Crystal record: La3Ni4Si4 (Immm)

The starting structure is Materials Project mp-568370.

VASP relaxed the atoms and the lattice in PBE, with PBE PAW potentials (Si, Ni_pv, La), a 520 eV cutoff, Gaussian smearing of 0.1 eV and 6×6×6 k-points along the computed cell's own vectors. The spins are collinear and spin–orbit coupling is left out, so no moment has an orbital part. An atom's moment is the part within a sphere round it, so the atoms' moments needn't add up to the cell's.

Computing times, on virtual CPUs of a shared server
Method | k-points | Work | Runs | Total CPU time
PBE (VASP) | 6×6×6 | 1 cell of 11 atoms, relaxed | 6 | 7.1 h
A total includes any relaxation, mostly from another method's geometry, and further runs for band edges, spin states, other properties or references, whose cells and meshes can differ.

The PBE formation energy is against the pure elements, each relaxed by the same method, and has no fitted corrections. In a test on known compounds, such values lay typically 0.05 eV per atom from measured enthalpies, and over 0.18 in one case of ten. It doesn't show whether the crystal is stable against other compounds.

The crystal is orthorhombic, Immm (No. 71), with a = 4.119 Å, b = 4.184 Å, c = 23.624 Å. These and the sites are of the conventional cell, and the computed one has 11 atoms.

Element | Site | Position | Spin moment in PBE (μB)
Si | 4j | 0, 1/2, 0.2012 | 0.00
Si | 4i | 0, 0, 0.4483 | 0.00
Ni | 4i | 0, 0, 0.2486 | 0.00
Ni | 4j | 0, 1/2, 0.0997 | 0.00
La | 4j | 1/2, 0, 0.1498 | 0.00
La | 2a | 0, 0, 0 | 0.00

Property | Method and value
Net spin moment of the 11-atom cell | PBE gives 0.00 μB
Formation energy | PBE gives −0.758 eV/atom
Volume | PBE gives 18.51 Å³ per atom

In PBE the state given has no atom with a moment of 0.1 μB or more, and no gap or one of under 0.1 eV. Its spins started with sizes of 1.5 μB on Ni. The crystal was first relaxed from a start with parallel spins, and two other patterns of signs were then tried at that geometry. Both ended with much the same moments as the first. An order that wasn't tried may lie lower. The relaxation kept the symmetry of the atoms and their starting spins. Any distortions of under 0.02 Å were then averaged out.